Relaxed structures: SnSi5

Films of SnSi5 with (11-20) faces were cut to different thicknesses. Hydrogen caps every broken bond. The in-plane lattice was held at the bulk's, and all atoms relaxed.

The (11-20) surface of SnSi5 (P3m1), 8.0 Å film, hydrogen-capped, relaxed in r2SCAN (VASP):
36
Lattice="9.7798 0 0 0 6.8865 0 0 0 21.7742" pbc="T T F"
H 1.274 4.766 6.325
H 0.97 2.004 6.539
H 7.427 0.539 6.817
H 4.452 2.808 6.825
H 7.832 4.08 6.817
H 4.84 6.335 6.814
Si 0.616 1.168 7.721
Sn 1.654 5.722 7.704
Si 8.067 1.17 8.011
Si 4.233 5.711 8.027
Si 7.319 3.415 8.053
Si 4.977 3.468 8.059
Sn 1.61 2.263 9.831
Si 0.67 4.631 9.819
Si 4.972 0.011 9.931
Si 4.208 2.275 9.934
Si 8.108 4.608 9.923
Si 7.346 6.877 9.931
Si 7.346 3.434 11.843
Si 4.972 3.454 11.844
Si 4.208 5.718 11.841
Si 8.108 1.165 11.851
Sn 1.61 5.706 11.943
Si 0.67 1.188 11.955
Si 4.977 0.025 13.715
Si 4.233 2.268 13.747
Si 7.319 6.859 13.722
Si 8.067 4.614 13.764
Sn 1.654 2.278 14.07
Si 0.616 4.611 14.053
H 4.452 6.251 14.949
H 7.832 0.637 14.957
H 4.84 2.891 14.96
H 7.427 3.983 14.957
H 0.97 5.447 15.235
H 1.274 1.323 15.449
